Relaxed structures: La2MoO6

Hydrostatic pressure was applied to La2MoO6. The atoms and the lattice relaxed at each pressure.

La2MoO6 (I-42m), unstable to distortion according to a learned potential, relaxed in r2SCAN (VASP):
{"group": "I-42m", "cell": {"a": 4.284, "c": 16.209}, "sites": [["La", "4e", 0, 0, 0.3201], ["Mo", "2a", 0, 0, 0], ["O", "4d", 0, 0.5, 0.25], ["O", "8i", 0.2316, 0.2316, 0.9336]]}

La2MoO6 (I-42m), unstable to distortion according to a learned potential, relaxed in WC (GPAW):
{"group": "I-42m", "cell": {"a": 4.258, "c": 16.11}, "sites": [["La", "4e", 0, 0, 0.3203], ["Mo", "2a", 0, 0, 0], ["O", "4d", 0, 0.5, 0.25], ["O", "8i", 0.2319, 0.2319, 0.9338]]}

La2MoO6 (I-42m), at 3 GPa, relaxed in r2SCAN (VASP):
{"group": "I-42m", "cell": {"a": 4.236, "c": 16.15}, "sites": [["La", "4e", 0, 0, 0.3204], ["Mo", "2a", 0, 0, 0], ["O", "4d", 0, 0.5, 0.25], ["O", "8i", 0.2339, 0.2339, 0.9337]]}

La2MoO6 (I-42m), at 3 GPa, relaxed in PBEsol (VASP):
{"group": "I-42m", "cell": {"a": 4.202, "c": 16.084}, "sites": [["La", "4e", 0, 0, 0.3203], ["Mo", "2a", 0, 0, 0], ["O", "4d", 0, 0.5, 0.25], ["O", "8i", 0.2358, 0.2358, 0.9334]]}

La2MoO6 (I-42m), at 6 GPa, relaxed in r2SCAN (VASP):
{"group": "I-42m", "cell": {"a": 4.19, "c": 16.111}, "sites": [["La", "4e", 0, 0, 0.3207], ["Mo", "2a", 0, 0, 0], ["O", "4d", 0, 0.5, 0.25], ["O", "8i", 0.2361, 0.2361, 0.9338]]}

La2MoO6 (I-42m), at 6 GPa, relaxed in PBEsol (VASP):
{"group": "I-42m", "cell": {"a": 4.156, "c": 16.055}, "sites": [["La", "4e", 0, 0, 0.3206], ["Mo", "2a", 0, 0, 0], ["O", "4d", 0, 0.5, 0.25], ["O", "8i", 0.2381, 0.2381, 0.9336]]}

La2MoO6 (I-42m), at 12 GPa, relaxed in r2SCAN (VASP):
{"group": "I-42m", "cell": {"a": 4.106, "c": 16.08}, "sites": [["La", "4e", 0, 0, 0.3212], ["Mo", "2a", 0, 0, 0], ["O", "4d", 0, 0.5, 0.25], ["O", "8i", 0.2402, 0.2402, 0.9341]]}

La2MoO6 (I-42m), at 12 GPa, relaxed in PBEsol (VASP):
{"group": "I-42m", "cell": {"a": 4.07, "c": 16.045}, "sites": [["La", "4e", 0, 0, 0.3212], ["Mo", "2a", 0, 0, 0], ["O", "4d", 0, 0.5, 0.25], ["O", "8i", 0.2424, 0.2424, 0.934]]}

La2MoO6 (I-42m), at 12 GPa, relaxed in WC (GPAW):
{"group": "I-42m", "cell": {"a": 4.077, "c": 16.017}, "sites": [["La", "4e", 0, 0, 0.3215], ["Mo", "2a", 0, 0, 0], ["O", "4d", 0, 0.5, 0.25], ["O", "8i", 0.2409, 0.2409, 0.9344]]}
